Relaxed structures: SiAs2

In SiAs2, one As atom in 16 was replaced by Se or Te. All runs used one cell of 24 atoms, in which the atoms and the lattice relaxed.

Se substituting for As in SiAs2 (Pa-3), 1 in 16, relaxed in PBEsol (VASP):
{"group": "R3", "cell": {"a": 8.565, "c": 20.828}, "sites": [["As", "3a", 0, 0, 0.1896], ["As", "3a", 0, 0, 0.306], ["As", "3a", 0, 0, 0.8114], ["As", "9b", 0.0107, 0.7562, 0.5644], ["As", "9b", 0.0135, 0.7564, 0.0637], ["As", "9b", 0.0891, 0.4115, 0.1028], ["As", "9b", 0.0898, 0.4104, 0.6028], ["Se", "3a", 0, 0, 0.6942], ["Si", "3a", 0, 0, 0.5003], ["Si", "3a", 0, 0, 0.9998], ["Si", "9b", 0.0109, 0.5067, 0.9995], ["Si", "9b", 0.1667, 0.8318, 0.8332]]}

Te substituting for As in SiAs2 (Pa-3), 1 in 16, relaxed in PBEsol (VASP):
{"group": "R3", "cell": {"a": 8.624, "c": 20.915}, "sites": [["As", "3a", 0, 0, 0.1875], ["As", "3a", 0, 0, 0.3033], ["As", "3a", 0, 0, 0.8171], ["As", "9b", 0.0117, 0.756, 0.5644], ["As", "9b", 0.0154, 0.757, 0.0636], ["As", "9b", 0.0894, 0.4104, 0.6029], ["As", "9b", 0.0902, 0.4124, 0.103], ["Si", "3a", 0, 0, 0.0002], ["Si", "3a", 0, 0, 0.5004], ["Si", "9b", 0.0187, 0.5104, 0.9987], ["Si", "9b", 0.1656, 0.8319, 0.8334], ["Te", "3a", 0, 0, 0.6931]]}
